Monoclinic CdHgZn2Se3S from first principles

This crystal was derived from CdHgZn2S4 (Pm; itself made from ZnS by substitution) by replacing 75% of the S by Se in an ordered pattern.

How was it computed?
The DFT code relaxed the cell in PBEsol, with the DFT code's soft PAW datasets, plane waves to 420 eV, Gaussian smearing of 0.02 eV. A copy was also relaxed with the machine-learned potential MACE-MPA-0+D3(BJ).

Computing times, on virtual CPUs of a shared Intel Xeon (Granite Rapids) server
Method | k-points | One run
PBEsol | 4×6×4 | 2.1 min on 1 CPU
MACE-MPA-0+D3(BJ) | n/a | under 1 s on 1 CPU
One run is the wall time to compute the 8-atom cell from scratch, at fixed geometry with those k-points, plus any analysis of its bands, orbitals and charges, which differs between methods.

Spin-orbit coupling is left out of the properties listed below, though the crystal holds Hg. The formation energy's elemental references include the S8 molecule.

What does the calculation predict?
Property | PBEsol | MACE-MPA-0+D3(BJ)
Band gap (eV) | 0.14 | n/a
Formation energy (eV/atom) | −0.507 | −0.521
Volume per atom (Å³) | 24.41 | 24.89
Bulk modulus (GPa) | 58 | 55
Shear modulus (GPa) | 20 | 17

The PBEsol gap is so narrow that the bands may be crossed or inverted.

What is known of its stability?
At 0 K, PBEsol finds no imaginary vibration at the zone centre. Its PBEsol energy of mixing from CdHgZn2S4 and CdHgZn2Se4 in the Pm structure is +17 meV/atom.

Where are the atoms?
Monoclinic, Pm (No. 6), with a = 7.059 Å, b = 4.083 Å, c = 7.172 Å, β = 109.1°
Se 1a (0.383, 0, 0.149), 1b (0.370, 1/2, 0.611), 1b (0.883, 1/2, 0.148)
S 1a (0.869, 0, 0.605)
Zn 1b (0.994, 1/2, 0.508), 1a (0.511, 0, 0.507)
Cd 1b (0.498, 1/2, 0.994)
Hg 1a (0.992, 0, 0.978)

Cd has 4 Se at 2.58 to 2.60 Å; Hg has 1 S at 2.52 and 3 Se at 2.62 Å.